Relaxed structures: MgSiO3

Shear strain was applied to MgSiO3 between [010] and [100]. The strain is the decrease of the right angle between them, in hundredths of a radian. Only the atoms relaxed in the strained cells.

MgSiO3 (Cmcm), +1.12% shear strain between [010] and [100], relaxed in HSE06 (our DFT code):
{"group": "P2_1/m", "cell": {"a": 2.679, "b": 6.646, "c": 4.722, "beta": 105.84}, "sites": [["Mg", "2e", 0.2683, 0.25, 0.521], ["O", "2e", 0.0701, 0.75, 0.1452], ["O", "4f", 0.3767, 0.5556, 0.7484], ["Si", "2a", 0, 0, 0]]}

MgSiO3 (Cmcm), +1.12% shear strain between [010] and [100], relaxed in PBEsol (our DFT code):
{"group": "P2_1/m", "cell": {"a": 2.692, "b": 6.668, "c": 4.737, "beta": 105.87}, "sites": [["Mg", "2e", 0.2676, 0.25, 0.5204], ["O", "2e", 0.0703, 0.75, 0.1452], ["O", "4f", 0.3756, 0.5554, 0.7467], ["Si", "2a", 0, 0, 0]]}

MgSiO3 (Cmcm), +1.12% shear strain between [010] and [100], relaxed in r2SCAN (our DFT code):
{"group": "P2_1/m", "cell": {"a": 2.685, "b": 6.656, "c": 4.726, "beta": 105.86}, "sites": [["Mg", "2e", 0.2676, 0.25, 0.5202], ["O", "2e", 0.0704, 0.75, 0.1455], ["O", "4f", 0.3761, 0.5557, 0.7478], ["Si", "2a", 0, 0, 0]]}

MgSiO3 (Cmcm), +1.12% shear strain between [010] and [100], relaxed in LDA (VASP):
{"group": "P2_1/m", "cell": {"a": 2.672, "b": 6.612, "c": 4.687, "beta": 105.92}, "sites": [["Mg", "2e", 0.2662, 0.25, 0.5185], ["O", "2e", 0.0712, 0.75, 0.1467], ["O", "4f", 0.3748, 0.5562, 0.7452], ["Si", "2a", 0, 0, 0]]}

MgSiO3 (Cmcm), +1.12% shear strain between [010] and [100], relaxed in r2SCAN+D3(BJ)-ATM (our DFT code):
{"group": "P2_1/m", "cell": {"a": 2.679, "b": 6.641, "c": 4.713, "beta": 105.87}, "sites": [["Mg", "2e", 0.2669, 0.25, 0.5195], ["O", "2e", 0.0706, 0.75, 0.1456], ["O", "4f", 0.3758, 0.5559, 0.7472], ["Si", "2a", 0, 0, 0]]}

MgSiO3 (Cmcm), +1.12% shear strain between [010] and [100], relaxed in TM (VASP):
{"group": "P2_1/m", "cell": {"a": 2.69, "b": 6.666, "c": 4.727, "beta": 105.89}, "sites": [["Mg", "2e", 0.2661, 0.25, 0.5188], ["O", "2e", 0.0708, 0.75, 0.1456], ["O", "4f", 0.3745, 0.5557, 0.7451], ["Si", "2a", 0, 0, 0]]}

MgSiO3 (Cmcm), +1.12% shear strain between [010] and [100], relaxed in HISS (our DFT code):
{"group": "P2_1/m", "cell": {"a": 2.667, "b": 6.615, "c": 4.701, "beta": 105.84}, "sites": [["Mg", "2e", 0.2675, 0.25, 0.5202], ["O", "2e", 0.0699, 0.75, 0.1444], ["O", "4f", 0.3769, 0.5557, 0.7491], ["Si", "2a", 0, 0, 0]]}

MgSiO3 (Cmcm), +1.12% shear strain between [010] and [100], relaxed in PBEsol+D3(BJ) (SIESTA):
{"group": "P2_1/m", "cell": {"a": 2.69, "b": 6.625, "c": 4.709, "beta": 105.95}, "sites": [["Mg", "2e", 0.2659, 0.25, 0.5197], ["O", "2e", 0.0697, 0.75, 0.1426], ["O", "4f", 0.3734, 0.5551, 0.743], ["Si", "2a", 0, 0, 0]]}

MgSiO3 (Cmcm), +2.25% shear strain between [010] and [100], relaxed in HSE06 (our DFT code):
{"group": "P2_1/m", "cell": {"a": 2.679, "b": 6.646, "c": 4.707, "beta": 105.24}, "sites": [["Mg", "2e", 0.2765, 0.25, 0.5213], ["O", "2e", 0.0676, 0.75, 0.1452], ["O", "4f", 0.3792, 0.5556, 0.7485], ["Si", "2a", 0, 0, 0]]}

MgSiO3 (Cmcm), +2.25% shear strain between [010] and [100], relaxed in PBEsol (our DFT code):
{"group": "P2_1/m", "cell": {"a": 2.692, "b": 6.668, "c": 4.722, "beta": 105.27}, "sites": [["Mg", "2e", 0.2752, 0.25, 0.5207], ["O", "2e", 0.0679, 0.75, 0.1452], ["O", "4f", 0.378, 0.5554, 0.7468], ["Si", "2a", 0, 0, 0]]}

MgSiO3 (Cmcm), +2.25% shear strain between [010] and [100], relaxed in r2SCAN (our DFT code):
{"group": "P2_1/m", "cell": {"a": 2.685, "b": 6.656, "c": 4.712, "beta": 105.26}, "sites": [["Mg", "2e", 0.2753, 0.25, 0.5205], ["O", "2e", 0.068, 0.75, 0.1455], ["O", "4f", 0.3785, 0.5557, 0.7478], ["Si", "2a", 0, 0, 0]]}

MgSiO3 (Cmcm), +2.25% shear strain between [010] and [100], relaxed in LDA (VASP):
{"group": "P2_1/m", "cell": {"a": 2.673, "b": 6.612, "c": 4.673, "beta": 105.32}, "sites": [["Mg", "2e", 0.2735, 0.25, 0.5189], ["O", "2e", 0.0689, 0.75, 0.1467], ["O", "4f", 0.3771, 0.5562, 0.7453], ["Si", "2a", 0, 0, 0]]}

MgSiO3 (Cmcm), +2.25% shear strain between [010] and [100], relaxed in r2SCAN+D3(BJ)-ATM (our DFT code):
{"group": "P2_1/m", "cell": {"a": 2.679, "b": 6.641, "c": 4.698, "beta": 105.27}, "sites": [["Mg", "2e", 0.2743, 0.25, 0.5199], ["O", "2e", 0.0683, 0.75, 0.1455], ["O", "4f", 0.378, 0.5558, 0.7473], ["Si", "2a", 0, 0, 0]]}

MgSiO3 (Cmcm), +2.25% shear strain between [010] and [100], relaxed in TM (VASP):
{"group": "P2_1/m", "cell": {"a": 2.69, "b": 6.666, "c": 4.712, "beta": 105.29}, "sites": [["Mg", "2e", 0.2729, 0.25, 0.5191], ["O", "2e", 0.0687, 0.75, 0.1455], ["O", "4f", 0.3766, 0.5557, 0.7451], ["Si", "2a", 0, 0, 0]]}

MgSiO3 (Cmcm), +2.25% shear strain between [010] and [100], relaxed in HISS (our DFT code):
{"group": "P2_1/m", "cell": {"a": 2.667, "b": 6.615, "c": 4.687, "beta": 105.24}, "sites": [["Mg", "2e", 0.2752, 0.25, 0.5205], ["O", "2e", 0.0675, 0.75, 0.1444], ["O", "4f", 0.3794, 0.5557, 0.7492], ["Si", "2a", 0, 0, 0]]}

MgSiO3 (Cmcm), +2.25% shear strain between [010] and [100], relaxed in PBEsol+D3(BJ) (SIESTA):
{"group": "P2_1/m", "cell": {"a": 2.69, "b": 6.625, "c": 4.695, "beta": 105.36}, "sites": [["Mg", "2e", 0.2713, 0.25, 0.5199], ["O", "2e", 0.0683, 0.75, 0.1426], ["O", "4f", 0.3751, 0.5551, 0.7431], ["Si", "2a", 0, 0, 0]]}

MgSiO3 (Cmcm), +3.38% shear strain between [010] and [100], relaxed in HSE06 (our DFT code):
{"group": "P2_1/m", "cell": {"a": 2.679, "b": 6.646, "c": 4.693, "beta": 104.64}, "sites": [["Mg", "2e", 0.2848, 0.25, 0.522], ["O", "2e", 0.065, 0.75, 0.1451], ["O", "4f", 0.3818, 0.5555, 0.7486], ["Si", "2a", 0, 0, 0]]}

MgSiO3 (Cmcm), +3.38% shear strain between [010] and [100], relaxed in PBEsol (our DFT code):
{"group": "P2_1/m", "cell": {"a": 2.692, "b": 6.668, "c": 4.708, "beta": 104.67}, "sites": [["Mg", "2e", 0.283, 0.25, 0.5213], ["O", "2e", 0.0655, 0.75, 0.1451], ["O", "4f", 0.3804, 0.5553, 0.7469], ["Si", "2a", 0, 0, 0]]}

MgSiO3 (Cmcm), +3.38% shear strain between [010] and [100], relaxed in r2SCAN (our DFT code):
{"group": "P2_1/m", "cell": {"a": 2.685, "b": 6.656, "c": 4.697, "beta": 104.66}, "sites": [["Mg", "2e", 0.2833, 0.25, 0.5211], ["O", "2e", 0.0656, 0.75, 0.1454], ["O", "4f", 0.3809, 0.5556, 0.748], ["Si", "2a", 0, 0, 0]]}

MgSiO3 (Cmcm), +3.38% shear strain between [010] and [100], relaxed in LDA (VASP):
{"group": "P2_1/m", "cell": {"a": 2.673, "b": 6.612, "c": 4.659, "beta": 104.72}, "sites": [["Mg", "2e", 0.2808, 0.25, 0.5194], ["O", "2e", 0.0667, 0.75, 0.1466], ["O", "4f", 0.3795, 0.5561, 0.7454], ["Si", "2a", 0, 0, 0]]}

MgSiO3 (Cmcm), +3.38% shear strain between [010] and [100], relaxed in r2SCAN+D3(BJ)-ATM (our DFT code):
{"group": "P2_1/m", "cell": {"a": 2.679, "b": 6.641, "c": 4.684, "beta": 104.67}, "sites": [["Mg", "2e", 0.2819, 0.25, 0.5204], ["O", "2e", 0.066, 0.75, 0.1455], ["O", "4f", 0.3804, 0.5557, 0.7474], ["Si", "2a", 0, 0, 0]]}

MgSiO3 (Cmcm), +3.38% shear strain between [010] and [100], relaxed in TM (VASP):
{"group": "P2_1/m", "cell": {"a": 2.691, "b": 6.666, "c": 4.698, "beta": 104.69}, "sites": [["Mg", "2e", 0.28, 0.25, 0.5197], ["O", "2e", 0.0666, 0.75, 0.1455], ["O", "4f", 0.3787, 0.5556, 0.7452], ["Si", "2a", 0, 0, 0]]}

MgSiO3 (Cmcm), +3.38% shear strain between [010] and [100], relaxed in HISS (our DFT code):
{"group": "P2_1/m", "cell": {"a": 2.668, "b": 6.615, "c": 4.673, "beta": 104.64}, "sites": [["Mg", "2e", 0.2831, 0.25, 0.5212], ["O", "2e", 0.0651, 0.75, 0.1443], ["O", "4f", 0.3819, 0.5556, 0.7493], ["Si", "2a", 0, 0, 0]]}

MgSiO3 (Cmcm), +3.38% shear strain between [010] and [100], relaxed in PBEsol+D3(BJ) (SIESTA):
{"group": "P2_1/m", "cell": {"a": 2.69, "b": 6.625, "c": 4.68, "beta": 104.76}, "sites": [["Mg", "2e", 0.2771, 0.25, 0.5203], ["O", "2e", 0.0666, 0.75, 0.1425], ["O", "4f", 0.377, 0.555, 0.7432], ["Si", "2a", 0, 0, 0]]}
